Relaxed structures: SnCuO2

A uniaxial stress strained a sheet of SnCuO2 along a shortest lattice vector. Positive strain is tensile. The atoms and the rest of the lattice relaxed, so that the only stress is the imposed one.

A sheet of SnCuO2, -1.6% uniaxial strain along a shortest lattice vector, relaxed in PBEsol (GPAW):
4
Lattice="3.7289 0 0 0 3.8187 0 0 0 14.5513" pbc="T T F"
Sn 1.864 1.909 6.509
O 1.864 0 7.674
O 0 1.909 7.719
Cu 0 0 8.05

A sheet of SnCuO2, -0.8% uniaxial strain along a shortest lattice vector, relaxed in PBEsol (GPAW):
4
Lattice="3.7593 0 0 0 3.8041 0 0 0 14.5513" pbc="T T F"
Sn 1.88 1.902 6.513
O 1.88 0 7.685
O 0 1.902 7.708
Cu 0 0 8.046

A sheet of SnCuO2, +0.8% uniaxial strain along a shortest lattice vector, relaxed in PBEsol (GPAW):
4
Lattice="3.8199 0 0 0 3.7753 0 0 0 14.5513" pbc="T T F"
Sn 1.91 1.888 6.52
O 1.91 0 7.708
O 0 1.888 7.686
Cu 0 0 8.038

A sheet of SnCuO2, +1.6% uniaxial strain along a shortest lattice vector, relaxed in PBEsol (GPAW):
4
Lattice="3.8502 0 0 0 3.7622 0 0 0 14.5513" pbc="T T F"
Sn 1.925 1.881 6.525
O 1.925 0 7.718
O 0 1.881 7.676
Cu 0 0 8.034

A sheet of SnCuO2, +1.6% uniaxial strain along a shortest lattice vector, other dimensions held, relaxed in PBEsol (GPAW):
4
Lattice="3.8502 0 0 0 3.7896 0 0 0 14.5513" pbc="T T F"
Sn 1.925 1.895 6.532
O 1.925 0 7.711
O 0 1.895 7.683
Cu 0 0 8.026
